Crystal record: EuAu3Si (P4/nmm)

The starting structure is that of SrAu3Ge (P4/nmm), with Sr replaced by Eu, and Ge replaced by Si.

Method
VASP relaxed the atoms and the lattice in PBE+U, with PBE PAW potentials (Si, Eu, Au), a 520 eV cutoff, Gaussian smearing of 0.1 eV, U = 6 eV on Eu f and 4×4×3 k-points along the computed cell's own vectors. The spins are collinear and spin–orbit coupling is left out, so no moment has an orbital part. An atom's moment is the part within a sphere round it, so the atoms' moments needn't add up to the cell's. In a test, a search of spin orders like the one below ended with antiparallel spins for three in four known antiferromagnets, and with parallel ones for seven in eight ferromagnets.

Computing times, on virtual CPUs of a shared server
Method | k-points | Work | Runs | Total CPU time
PBE+U (VASP) | 4×4×3 | 1 cell of 20 atoms, relaxed | 22 | 34 h
A total includes any relaxation, mostly from another method's geometry, and further runs for band edges, spin states, other properties or references, whose cells and meshes can differ.

The PBE+U formation energy is against the pure elements, each relaxed by the same method, and has no fitted corrections. In a test on known compounds, such values lay typically 0.05 eV per atom from measured enthalpies, and over 0.18 in one case of ten. It doesn't show whether the crystal is stable against other compounds.

Structure
The crystal is tetragonal (P4/nmm). Its 20-atom cell in JSON:
{"lattice_angstrom": [[6.3836, 0.0, 0.0], [0.0, 6.3836, 0.0], [0.0, 0.0, 10.6673]], "species": ["Si", "Si", "Si", "Si", "Eu", "Eu", "Eu", "Eu", "Au", "Au", "Au", "Au", "Au", "Au", "Au", "Au", "Au", "Au", "Au", "Au"], "fractional": [[0.5, 0.0, 0.3539], [0.0, 0.5, 0.1461], [0.5, 0.0, 0.8539], [0.0, 0.5, 0.6461], [0.5, 0.5, 0.0], [0.0, 0.0, 0.0], [0.5, 0.5, 0.5], [0.0, 0.0, 0.5], [0.25, 0.25, 0.25], [0.25, 0.75, 0.25], [0.75, 0.25, 0.25], [0.75, 0.75, 0.25], [0.5, 0.0, 0.078], [0.0, 0.5, 0.422], [0.25, 0.25, 0.75], [0.25, 0.75, 0.75], [0.75, 0.25, 0.75], [0.75, 0.75, 0.75], [0.5, 0.0, 0.578], [0.0, 0.5, 0.922]]}

Spin moments in μB, in the same order of atoms:
PBE+U: 0.00 0.00 0.00 0.00 6.73 −6.73 −6.73 6.73 0.00 0.00 0.00 0.00 0.00 0.00 0.00 0.00 0.00 0.00 0.00 0.00

Results
Net spin moment of the 20-atom cell: PBE+U gives 0.00 μB
Formation energy: PBE+U gives −0.572 eV/atom
Volume: PBE+U gives 21.73 Å³ per atom

In PBE+U the state given has antiparallel spins that cancel, and no gap or one of under 0.1 eV. Its spins started with sizes of 7 μB on Eu. The cell was doubled to hold this order. The crystal was first relaxed from a start with parallel spins, and two other patterns of signs were then tried at that geometry. The lower lay 5 meV per atom of Eu below the first state, so it was relaxed in its turn and is the one given. The first had parallel spins, with a net moment of 28.24 μB for this cell. So small a difference leaves the true order open. The relaxation kept the symmetry of the atoms and their starting spins. Any distortions of under 0.02 Å were then averaged out.